Relaxed structures: InCu3O2

The amount of Cd in InCu3O2 was varied, by putting it in place of one In atom in cells of 36 and 24 atoms. In each cell the atoms and the lattice relaxed.

InCu3O2 (Ibam), relaxed in r2SCAN+rVV10:
{"group": "Ibam", "cell": {"a": 6.999, "b": 8.676, "c": 5.87}, "sites": [["Cu", "4d", 0, 0.5, 0], ["Cu", "8e", 0.25, 0.25, 0.25], ["In", "4c", 0, 0, 0], ["O", "8j", 0.2025, 0.3684, 0.5]]}

InCu3O2 (Ibam), relaxed in HSE06:
{"group": "Ibam", "cell": {"a": 6.986, "b": 8.809, "c": 6.004}, "sites": [["Cu", "4d", 0, 0.5, 0], ["Cu", "8e", 0.25, 0.25, 0.25], ["In", "4c", 0, 0, 0], ["O", "8j", 0.2015, 0.3641, 0.5]]}

Cd substituting for In in InCu3O2 (Ibam), 16.7% Cd, relaxed in r2SCAN:
{"group": "C2/m", "cell": {"a": 11.045, "b": 17.681, "c": 7.074, "beta": 128.46}, "sites": [["Cd", "2b", 0, 0.5, 0], ["Cu", "2c", 0, 0, 0.5], ["Cu", "2d", 0, 0.5, 0.5], ["Cu", "4e", 0.25, 0.25, 0], ["Cu", "4f", 0.25, 0.25, 0.5], ["Cu", "4h", 0, 0.1665, 0.5], ["Cu", "4h", 0, 0.333, 0.5], ["Cu", "8j", 0.2475, 0.4169, 0.0014], ["Cu", "8j", 0.2496, 0.0836, 0.4992], ["In", "2a", 0, 0, 0], ["In", "4g", 0, 0.168, 0], ["In", "4g", 0, 0.3364, 0], ["O", "4i", 0.1306, 0, 0.424], ["O", "4i", 0.1319, 0.5, 0.8295], ["O", "8j", 0.13, 0.333, 0.4237], ["O", "8j", 0.1347, 0.1664, 0.8305]]}

Cd substituting for In in InCu3O2 (Ibam), 16.7% Cd, relaxed in PBEsol:
{"group": "C2/m", "cell": {"a": 10.704, "b": 17.714, "c": 7.089, "beta": 127.8}, "sites": [["Cd", "2b", 0, 0.5, 0], ["Cu", "2c", 0, 0, 0.5], ["Cu", "2d", 0, 0.5, 0.5], ["Cu", "4e", 0.25, 0.25, 0], ["Cu", "4f", 0.25, 0.25, 0.5], ["Cu", "4h", 0, 0.1667, 0.5], ["Cu", "4h", 0, 0.3328, 0.5], ["Cu", "8j", 0.2484, 0.4171, 0.0011], ["Cu", "8j", 0.2498, 0.0837, 0.4996], ["In", "2a", 0, 0, 0], ["In", "4g", 0, 0.1686, 0], ["In", "4g", 0, 0.3377, 0], ["O", "4i", 0.128, 0, 0.4136], ["O", "4i", 0.1374, 0.5, 0.8239], ["O", "8j", 0.1268, 0.333, 0.4119], ["O", "8j", 0.1394, 0.1665, 0.8251]]}

Cd substituting for In in InCu3O2 (Ibam), 16.7% Cd, relaxed in HSE06:
{"group": "C2/m", "cell": {"a": 11.179, "b": 18.122, "c": 6.989, "beta": 128.63}, "sites": [["Cd", "2c", 0, 0, 0.5], ["Cu", "2a", 0, 0, 0], ["Cu", "2b", 0, 0.5, 0], ["Cu", "4e", 0.25, 0.25, 0], ["Cu", "4f", 0.25, 0.25, 0.5], ["Cu", "4g", 0, 0.1671, 0], ["Cu", "4g", 0, 0.3338, 0], ["Cu", "8j", 0.2465, 0.0828, 0.9916], ["Cu", "8j", 0.2499, 0.0835, 0.4996], ["In", "2d", 0, 0.5, 0.5], ["In", "4h", 0, 0.1642, 0.5], ["In", "4h", 0, 0.3323, 0.5], ["O", "4i", 0.1295, 0, 0.9197], ["O", "4i", 0.1389, 0.5, 0.3378], ["O", "8j", 0.1374, 0.167, 0.3371], ["O", "8j", 0.1385, 0.3339, 0.9384]]}
